Relaxed structures: HfTiO4

Hydrostatic pressure was applied to HfTiO4. The atoms and the lattice relaxed at each pressure.

HfTiO4 (I-4m2), at 5 GPa, relaxed in LDA (VASP):
{"group": "I-4m2", "cell": {"a": 3.833, "c": 9.805}, "sites": [["Hf", "2a", 0, 0, 0], ["O", "4e", 0, 0, 0.2152], ["O", "4f", 0, 0.5, 0.5524], ["Ti", "2d", 0, 0.5, 0.75]]}

HfTiO4 (I-4m2), at 10 GPa, relaxed in LDA (VASP):
{"group": "I-4m2", "cell": {"a": 3.819, "c": 9.651}, "sites": [["Hf", "2a", 0, 0, 0], ["O", "4e", 0, 0, 0.2175], ["O", "4f", 0, 0.5, 0.5508], ["Ti", "2d", 0, 0.5, 0.75]]}

HfTiO4 (I-4m2), at 20 GPa, relaxed in LDA (VASP):
{"group": "I-4m2", "cell": {"a": 3.8, "c": 9.34}, "sites": [["Hf", "2a", 0, 0, 0], ["O", "4e", 0, 0, 0.2224], ["O", "4f", 0, 0.5, 0.5469], ["Ti", "2d", 0, 0.5, 0.75]]}
